BaCaTi2O6 (R3)

BaCaTi2O6 was derived from CaZrO3 (R-3) by replacing Zr by Ti, then replacing 50% of the Ca by Ba in an ordered pattern.

How was it computed?
Our DFT code relaxed the cell in r2SCAN, with our DFT code's soft PAW datasets, plane waves to 500 eV, Gaussian smearing of 0.02 eV. That geometry also served for G0W0@r2SCAN (VASP). A copy was also relaxed with PBEsol (our DFT code).

Computing times, on virtual CPUs of a shared AMD EPYC server
Method | k-points | One run
r2SCAN (our DFT code) | 6×6×6 | 58 s on 1 CPU
PBEsol (our DFT code) | 6×6×6 | 36 s on 1 CPU
r2SCAN (our DFT code, second run) | 6×6×6 | 40 s on 1 CPU
DD-r2SCANH (VASP) | 3×3×3 | not given
HSE06 (VASP) | 3×3×3 | not given
G0W0@r2SCAN (VASP) | 4×4×4 | not given
evGW0@PBEsol (VASP) | 3×3×3 | not given
RPA@r2SCAN (VASP) | n/a | not given
G0W0+BSE (VASP) | 5×5×5 | not given
PBEsol+DMFT (w2dynamics) | 8×8×8 | not given
One run is the wall time to compute the 10-atom cell from scratch, at fixed geometry with those k-points, plus any analysis of its bands, orbitals and charges, which differs between methods. One run of DD-r2SCANH (VASP) leaves out the run for its permittivity. The time of a method with +BSE in its name includes its semilocal bands and screening, but not the run whose gap it borrows. The RPA's time for a cell covers about twenty starts of its program, on the primitive cell and several k-meshes, which count as one run. DMFT's k-points and times are for primitive cells, which can have fewer atoms, and one run covers its bands and all the iterations of its loop.

The G0W0@r2SCAN gap is rough, as its basis and k-mesh aren't fully converged.

Where are the atoms?
The crystal is trigonal (R3). Its primitive cell in POSCAR format:
BaCaTi2O6
1.0
2.6824 1.5487 5.2668
-2.6824 1.5487 5.2668
0 -3.0974 5.2668
O Ba Ca Ti
6 1 1 2
Direct
0.4483 0.694 0.0649
0.4602 0.3811 0.9325
0.694 0.0649 0.4483
0.3811 0.9325 0.4602
0.0649 0.4483 0.694
0.9325 0.4602 0.3811
0.8798 0.8798 0.8798
0.1379 0.1379 0.1379
0.6541 0.6541 0.6541
0.3473 0.3473 0.3473

What does the calculation predict?
Property | r2SCAN | G0W0@r2SCAN | PBEsol
Band gap (eV) | 3.79 | 5.35 | 3.38
Formation energy (eV/atom) | −3.329 | n/a | −3.143
Volume per atom (Å³) | 13.13 | n/a | 12.88
Mean static permittivity | 17.1 | n/a | 17.9

In r2SCAN the gap is indirect; the valence edge is mainly O p; the conduction edge is mainly Ti d. The self-consistent evGW0@PBEsol in the program VASP gives a band gap of 5.84 eV. Dynamical mean-field theory (PBEsol+DMFT in w2dynamics; U = 4.6 eV and J = 0.57 eV on Ti d; a static U of 8 eV on O p) describes the paramagnet at 600 K. Such results depend on U and J, and a gap is typically 0.6 eV off. The paramagnet is an insulator, whose states are 3% Ti d just below the gap and 89% just above. It has a gap of about 4.5 eV and no large unscreened d moment. Excitons were added by the Bethe-Salpeter equation (G0W0+BSE, in VASP), on PBEsol bands moved rigidly to the gap of G0W0@r2SCAN. In tests, such excitons' binding energies lay up to 35% above those of published calculations. The ions are held still. In a polar crystal their screening weakens the real binding, at times severalfold if it is well under 1 eV. The equation's k-mesh and limited bands can put its refractive index 5% off, or 10% near the absorption edge. Too narrow a borrowed gap puts the excitons too low by as much, and an index too high. In G0W0+BSE, the lowest direct exciton's binding energy is 1.18 eV, the lowest bright exciton's energy is 4.50 eV and the mean refractive index at 589 nm is 2.19. The binding energy counts from the smallest direct gap, and that exciton is dark or weak.

What is known of its stability?
At 0 K, r2SCAN finds no imaginary vibration at the zone centre. Its r2SCAN energy of mixing from CaTiO3 and BaTiO3 in the R-3 structure is +8 meV/atom. The RPA's numerical error is about 5 meV per atom in a crystal with a clear gap and 15 in one without, or at times three times that, so it doesn't resolve smaller differences. In RPA@r2SCAN (VASP), at the r2SCAN geometry, this crystal's formation energy from the elements is −3.257 eV/atom, and its energy of mixing from CaTiO3 and BaTiO3 in the R-3 structure is 6.2 meV/atom.